Ba3CdSn2O8 (Pm)

This crystal was derived from Ca2PtO4 (Pbam) by replacing Ca by Ba, then replacing Pt by Sn, then replacing 25% of the Ba by Cd in an ordered pattern.

How was it computed?
We optimised the atoms and lattice with plane-wave r2SCAN, keeping the symmetry. We then ran the hybrid HSE06 on the result. For comparison we relaxed it with PBEsol.

Computing times, on virtual CPUs of a shared AMD EPYC server
Method | k-points | One run
r2SCAN | 4×2×7 | 64 s on 1 CPU
PBEsol | 4×2×7 | 46 s on 1 CPU
r2SCAN+D3(BJ) | 4×2×7 | 54 s on 1 CPU
HSE06 | 3×2×5 | 76 s on 2 CPUs
One run is the wall time to compute the 14-atom cell from scratch, at fixed geometry with those k-points, plus any analysis of its bands, orbitals and charges, which differs between methods. Semilocal runs correct the energies, forces and stresses of HSE06 for a coarse k-mesh, and a single run's time leaves them out.

The HSE06 k-mesh is coarse, which can put its gap about 0.05 eV off.

Where are the atoms?
data_Ba3CdSn2O8
_symmetry_space_group_name_H-M 'Pm'
_symmetry_Int_Tables_number 6
_cell_length_a 6.507
_cell_length_b 3.384
_cell_length_c 10.307
_cell_angle_alpha 90
_cell_angle_beta 93.6
_cell_angle_gamma 90
loop_
_atom_site_label
_atom_site_fract_x
_atom_site_fract_y
_atom_site_fract_z
O1 0.2157 0 0.0569
O2 0.8092 0 0.9643
O3 0.6566 0 0.4523
O4 0.2643 0 0.5329
O5 0.1147 0.5 0.8238
O6 0.9229 0.5 0.1969
O7 0.599 0.5 0.6808
O8 0.3572 0.5 0.3098
Cd1 0.1254 0 0.2887
Ba1 0.9194 0 0.661
Ba2 0.6046 0 0.1965
Ba3 0.432 0 0.8314
Sn1 0.0136 0.5 0.0061
Sn2 0.4654 0.5 0.4985

What does the calculation predict?
Method | Band gap (eV) | Formation energy (eV/atom) | Volume per atom (Å³) | Mean static permittivity
r2SCAN | 2.43 | −2.215 | 16.18 | 14.5
HSE06 | 3.38 | n/a | n/a | n/a
PBEsol | 1.86 | −2.081 | 15.93 | 15.5

In r2SCAN the gap is indirect; the valence edge is mainly O p; the conduction edge is mainly Ba s and O s.

What is known of its stability?
At 0 K, r2SCAN finds no imaginary vibration at the zone centre. Its r2SCAN energy of mixing from Ba2SnO4 and Cd2SnO4 in the Pbam structure is +18 meV/atom.